Relaxed structures: AgCuO2

In AgCuO2, every Cu atom was replaced by Pd or Au. Each began in the structure of AgCuO2, and the atoms and the lattice relaxed within its symmetry.

AgCuO2 (Pmmm), relaxed in PBEsol (our DFT code):
{"group": "Pmmm", "cell": {"a": 2.838, "b": 3.327, "c": 5.311}, "sites": [["Ag", "1a", 0, 0, 0], ["Cu", "1h", 0.5, 0.5, 0.5], ["O", "2r", 0, 0.5, 0.2671]]}

AgCuO2 (Pmmm), relaxed in WC (Quantum ESPRESSO):
{"group": "Pmmm", "cell": {"a": 2.834, "b": 3.333, "c": 5.341}, "sites": [["Ag", "1a", 0, 0, 0], ["Cu", "1h", 0.5, 0.5, 0.5], ["O", "2r", 0, 0.5, 0.268]]}

AgCuO2 (Pmmm), relaxed in r2SCAN (our DFT code):
{"group": "Pmmm", "cell": {"a": 2.801, "b": 3.357, "c": 5.438}, "sites": [["Ag", "1a", 0, 0, 0], ["Cu", "1h", 0.5, 0.5, 0.5], ["O", "2r", 0, 0.5, 0.2741]]}

AgCuO2 (Pmmm), relaxed in rMS-RPBEl (VASP):
{"group": "Pmmm", "cell": {"a": 2.866, "b": 3.423, "c": 5.409}, "sites": [["Ag", "1a", 0, 0, 0], ["Cu", "1h", 0.5, 0.5, 0.5], ["O", "2r", 0, 0.5, 0.2695]]}

AgCuO2 (Pmmm), relaxed in LDA (SIESTA):
{"group": "Pmmm", "cell": {"a": 2.825, "b": 3.27, "c": 5.277}, "sites": [["Ag", "1a", 0, 0, 0], ["Cu", "1h", 0.5, 0.5, 0.5], ["O", "2r", 0, 0.5, 0.2644]]}

AgPdO2 (Pmmm), relaxed in PBEsol (our DFT code):
{"group": "Pmmm", "cell": {"a": 2.988, "b": 3.335, "c": 5.374}, "sites": [["Ag", "1a", 0, 0, 0], ["O", "2r", 0, 0.5, 0.2535], ["Pd", "1h", 0.5, 0.5, 0.5]]}

AgPdO2 (Pmmm), relaxed in WC (Quantum ESPRESSO):
{"group": "Pmmm", "cell": {"a": 3.0, "b": 3.331, "c": 5.414}, "sites": [["Ag", "1a", 0, 0, 0], ["O", "2r", 0, 0.5, 0.2531], ["Pd", "1h", 0.5, 0.5, 0.5]]}

AgPdO2 (Pmmm), relaxed in rMS-RPBEl (VASP):
{"group": "Pmmm", "cell": {"a": 3.024, "b": 3.405, "c": 5.43}, "sites": [["Ag", "1a", 0, 0, 0], ["O", "2r", 0, 0.5, 0.254], ["Pd", "1h", 0.5, 0.5, 0.5]]}

AgPdO2 (Pmmm), relaxed in LDA (SIESTA):
{"group": "Pmmm", "cell": {"a": 2.956, "b": 3.28, "c": 5.38}, "sites": [["Ag", "1a", 0, 0, 0], ["O", "2r", 0, 0.5, 0.2548], ["Pd", "1h", 0.5, 0.5, 0.5]]}

AgAuO2 (Pmmm), unstable to distortion according to a learned potential, relaxed in WC (Quantum ESPRESSO):
{"group": "Pmmm", "cell": {"a": 3.093, "b": 3.407, "c": 5.63}, "sites": [["Ag", "1a", 0, 0, 0], ["Au", "1h", 0.5, 0.5, 0.5], ["O", "2r", 0, 0.5, 0.2627]]}

AgAuO2 (Pmmm), unstable to distortion according to a learned potential, relaxed in rMS-RPBEl (VASP):
{"group": "Pmmm", "cell": {"a": 3.065, "b": 3.612, "c": 5.723}, "sites": [["Ag", "1a", 0, 0, 0], ["Au", "1h", 0.5, 0.5, 0.5], ["O", "2r", 0, 0.5, 0.268]]}

AgAuO2 (Pmmm), unstable to distortion according to a learned potential, relaxed in LDA (SIESTA):
{"group": "Pmmm", "cell": {"a": 3.101, "b": 3.288, "c": 5.563}, "sites": [["Ag", "1a", 0, 0, 0], ["Au", "1h", 0.5, 0.5, 0.5], ["O", "2r", 0, 0.5, 0.2585]]}

AgAuO2 (Pmmm), held on the lattice of AgCuO2, relaxed in PBEsol (our DFT code):
{"group": "Pmmm", "cell": {"a": 2.838, "b": 3.327, "c": 5.311}, "sites": [["Ag", "1a", 0, 0, 0], ["Au", "1h", 0.5, 0.5, 0.5], ["O", "2r", 0, 0.5, 0.2443]]}

AgAuO2 (Pmmm), held on the lattice of AgCuO2, relaxed in WC (Quantum ESPRESSO):
{"group": "Pmmm", "cell": {"a": 2.834, "b": 3.334, "c": 5.341}, "sites": [["Ag", "1a", 0, 0, 0], ["Au", "1h", 0.5, 0.5, 0.5], ["O", "2r", 0, 0.5, 0.2414]]}

AgAuO2 (Pmmm), held on the lattice of AgCuO2, relaxed in r2SCAN (our DFT code):
{"group": "Pmmm", "cell": {"a": 2.801, "b": 3.357, "c": 5.438}, "sites": [["Ag", "1a", 0, 0, 0], ["Au", "1h", 0.5, 0.5, 0.5], ["O", "2r", 0, 0.5, 0.248]]}

AgAuO2 (Pmmm), held on the lattice of AgCuO2, relaxed in rMS-RPBEl (VASP):
{"group": "Pmmm", "cell": {"a": 2.866, "b": 3.423, "c": 5.409}, "sites": [["Ag", "1a", 0, 0, 0], ["Au", "1h", 0.5, 0.5, 0.5], ["O", "2r", 0, 0.5, 0.2488]]}

AgAuO2 (Pmmm), held on the lattice of AgCuO2, relaxed in LDA (SIESTA):
{"group": "Pmmm", "cell": {"a": 2.824, "b": 3.271, "c": 5.277}, "sites": [["Ag", "1a", 0, 0, 0], ["Au", "1h", 0.5, 0.5, 0.5], ["O", "2r", 0, 0.5, 0.2376]]}
